LaFe9Si4 (I4/mcm)

The starting structure is Materials Project mp-662529.

VASP relaxed the atoms and the lattice in PBE, with PBE PAW potentials (Si, Fe_pv, La), a 520 eV cutoff, Gaussian smearing of 0.1 eV and 5×5×5 k-points along the computed cell's own vectors. The spins are collinear and spin–orbit coupling is left out, so no moment has an orbital part. An atom's moment is the part within a sphere round it, so the atoms' moments needn't add up to the cell's. In a test, such moments on V to Ni lay typically 0.2 to 0.4 μB from measured ordered moments.

Computing times, on virtual CPUs of a shared Intel Xeon server
Method | k-points | Work | Runs | Total CPU time
PBE (VASP) | 5×5×5 | 1 cell of 28 atoms, relaxed | 2 | 4.2 h
A total includes any relaxation, mostly from another method's geometry, and further runs for band edges, spin states, other properties or references, whose cells and meshes can differ.

The PBE formation energy is against the pure elements, each relaxed by the same method, and has no fitted corrections. In a test on known compounds, such values lay typically 0.05 eV per atom from measured enthalpies, and over 0.18 in one case of ten. It doesn't show whether the crystal is stable against other compounds.

Property | Method and value
Net spin moment of the 28-atom cell | PBE gives 22.09 μB
Formation energy | PBE gives −0.389 eV/atom
Volume | PBE gives 12.70 Å³ per atom

In PBE the state given has parallel spins, and no gap or one of under 0.1 eV. Its spins started with sizes of 3 μB on Fe. The crystal was relaxed from a start with parallel spins. No other order was tried, so the true one is left open. The relaxation kept the symmetry of the atoms and their starting spins. Any distortions of under 0.02 Å were then averaged out.

The crystal is tetragonal, I4/mcm (No. 140), with a = 7.849 Å, c = 11.542 Å. These and the sites are of the conventional cell, and the computed one has 28 atoms.

Element | Site | Position | Spin moment in PBE (μB)
Si | 16l | 0.1717, 0.3283, 0.1198 | −0.07
Fe | 16k | 0.2010, 0.0673, 0 | 1.71
Fe | 16l | 0.3767, 0.1233, 0.1797 | 1.26
Fe | 4d | 0, 1/2, 0 | 0.13
La | 4a | 0, 0, 1/4 | −0.14